Relaxed structures: HfSi4C5

In HfSi4C5, every Hf atom was replaced by Ge, Zr or Ta. Each began in the structure of HfSi4C5, and the atoms and the lattice relaxed within its symmetry.

GeSi4C5 (P3m1), held on the lattice of HfSi4C5, relaxed in PBEsol (VASP):
{"group": "P3m1", "cell": {"a": 3.152, "c": 13.188}, "sites": [["C", "1a", 0, 0, 0.6446], ["C", "1b", "1/3", "2/3", 0.052], ["C", "1b", "1/3", "2/3", 0.4481], ["C", "1c", "2/3", "1/3", 0.2501], ["C", "1c", "2/3", "1/3", 0.8563], ["Ge", "1a", 0, 0, 0.8008], ["Si", "1b", "1/3", "2/3", 0.2005], ["Si", "1b", "1/3", "2/3", 0.5962], ["Si", "1c", "2/3", "1/3", 0.0029], ["Si", "1c", "2/3", "1/3", 0.3985]]}
